Relaxed structures: Ba3Al2Si2

Biaxial strain was applied to Ba3Al2Si2 in the (001) plane. Positive strain is tensile. The atoms and the rest of the lattice relaxed, so that the only stress is the imposed one.

Ba3Al2Si2 (Immm), -1% biaxial strain in the (001) plane, relaxed in r2SCAN (VASP):
{"group": "Immm", "cell": {"a": 4.263, "b": 5.09, "c": 20.089}, "sites": [["Al", "4i", 0, 0, 0.0651], ["Ba", "2c", 0, 0, 0.5], ["Ba", "4j", 0, 0.5, 0.185], ["Si", "4j", 0, 0.5, 0.367]]}

Ba3Al2Si2 (Immm), -1% biaxial strain in the (001) plane, relaxed in PBEsol (GPAW):
{"group": "Immm", "cell": {"a": 4.222, "b": 4.976, "c": 19.999}, "sites": [["Al", "4i", 0, 0, 0.0655], ["Ba", "2c", 0, 0, 0.5], ["Ba", "4j", 0, 0.5, 0.1861], ["Si", "4j", 0, 0.5, 0.3661]]}

Ba3Al2Si2 (Immm), -0.5% biaxial strain in the (001) plane, relaxed in r2SCAN (VASP):
{"group": "Immm", "cell": {"a": 4.284, "b": 5.115, "c": 20.022}, "sites": [["Al", "4i", 0, 0, 0.0651], ["Ba", "2c", 0, 0, 0.5], ["Ba", "4j", 0, 0.5, 0.1849], ["Si", "4j", 0, 0.5, 0.3669]]}

Ba3Al2Si2 (Immm), -0.5% biaxial strain in the (001) plane, relaxed in PBEsol (GPAW):
{"group": "Immm", "cell": {"a": 4.243, "b": 5.001, "c": 19.933}, "sites": [["Al", "4i", 0, 0, 0.0656], ["Ba", "2c", 0, 0, 0.5], ["Ba", "4j", 0, 0.5, 0.186], ["Si", "4j", 0, 0.5, 0.366]]}

Ba3Al2Si2 (Immm), +0.5% biaxial strain in the (001) plane, relaxed in r2SCAN (VASP):
{"group": "Immm", "cell": {"a": 4.327, "b": 5.167, "c": 19.89}, "sites": [["Al", "4i", 0, 0, 0.0653], ["Ba", "2c", 0, 0, 0.5], ["Ba", "4j", 0, 0.5, 0.1848], ["Si", "4j", 0, 0.5, 0.3666]]}

Ba3Al2Si2 (Immm), +0.5% biaxial strain in the (001) plane, relaxed in PBEsol (GPAW):
{"group": "Immm", "cell": {"a": 4.285, "b": 5.052, "c": 19.802}, "sites": [["Al", "4i", 0, 0, 0.0657], ["Ba", "2c", 0, 0, 0.5], ["Ba", "4j", 0, 0.5, 0.1858], ["Si", "4j", 0, 0.5, 0.3657]]}

Ba3Al2Si2 (Immm), +1% biaxial strain in the (001) plane, relaxed in r2SCAN (VASP):
{"group": "Immm", "cell": {"a": 4.349, "b": 5.192, "c": 19.827}, "sites": [["Al", "4i", 0, 0, 0.0654], ["Ba", "2c", 0, 0, 0.5], ["Ba", "4j", 0, 0.5, 0.1847], ["Si", "4j", 0, 0.5, 0.3665]]}

Ba3Al2Si2 (Immm), +1% biaxial strain in the (001) plane, relaxed in PBEsol (GPAW):
{"group": "Immm", "cell": {"a": 4.307, "b": 5.077, "c": 19.737}, "sites": [["Al", "4i", 0, 0, 0.0658], ["Ba", "2c", 0, 0, 0.5], ["Ba", "4j", 0, 0.5, 0.1857], ["Si", "4j", 0, 0.5, 0.3657]]}

Ba3Al2Si2 (Immm), +1% biaxial strain in the (001) plane, other dimensions held, relaxed in r2SCAN (VASP):
{"group": "Immm", "cell": {"a": 4.349, "b": 5.192, "c": 19.956}, "sites": [["Al", "4i", 0, 0, 0.0652], ["Ba", "2c", 0, 0, 0.5], ["Ba", "4j", 0, 0.5, 0.1843], ["Si", "4j", 0, 0.5, 0.3668]]}

Ba3Al2Si2 (Immm), +1% biaxial strain in the (001) plane, other dimensions held, relaxed in PBEsol (GPAW):
{"group": "Immm", "cell": {"a": 4.307, "b": 5.077, "c": 19.868}, "sites": [["Al", "4i", 0, 0, 0.0656], ["Ba", "2c", 0, 0, 0.5], ["Ba", "4j", 0, 0.5, 0.1853], ["Si", "4j", 0, 0.5, 0.366]]}
